Crystal record: BaCuO3 (P63/mmc)

BaCuO3 was built from BaCoO3 (P-6m2) by replacing Co by Cu.

We optimised the atoms and lattice with plane-wave PBEsol in VASP, keeping the symmetry. We then ran LDA (GPAW) on the result. For comparison we relaxed it with the machine-learned potential SevenNet-0.

Computing times, on virtual CPUs of a shared server
Method | k-points | One run
PBEsol (VASP) | 7×7×7 | not given
LDA (GPAW) | 7×7×7 | 2.8 min on 6 CPUs
SevenNet-0 | n/a | under 1 s on 1 CPU
One run is the wall time to compute the 10-atom cell from scratch, at fixed geometry with those k-points, plus any analysis of its bands, orbitals and charges, which differs between methods.

A machine-learned potential finds that this structure, once disturbed, distorts and gains at least 8 meV per atom. The density of states is a broadened average over interpolated bands, and can be 20% or more from the value at the Fermi level itself. PBEsol often misses the gap of magnetic compounds like this one. The spins were started parallel, and another order may lie lower.

The crystal is hexagonal (P63/mmc). Its primitive cell in fractional coordinates:
a, b, c = 5.633, 5.633, 4.879 Å; α, β, γ = 90°, 90°, 120°
O 0.3078 0.1539 0.5
O 0.8461 0.6922 0.5
O 0.8461 0.1539 0.5
O 0.6922 0.8461 0
O 0.1539 0.3078 0
O 0.1539 0.8461 0
Cu 0 0 0.25
Cu 0 0 0.75
Ba 0.3333 0.6667 0.5
Ba 0.6667 0.3333 0

Property | Method and value
Formation energy (eV/atom) | PBEsol gives −1.365
Spin moment per atom (μB) | PBEsol gives 0.20, LDA gives 0.00
Volume per atom (Å³) | PBEsol gives 13.41, SevenNet-0 gives 14.10
Bulk modulus (GPa) | SevenNet-0 gives 79
Density of states within 0.4 eV of E_F (states/eV per atom) | PBEsol gives 0.59, LDA gives 0.77

It has no band gap in PBEsol, and the states at the Fermi level are mainly O p and Cu d.

At 0 K, SevenNet-0 finds no imaginary vibration in a supercell of 80 atoms.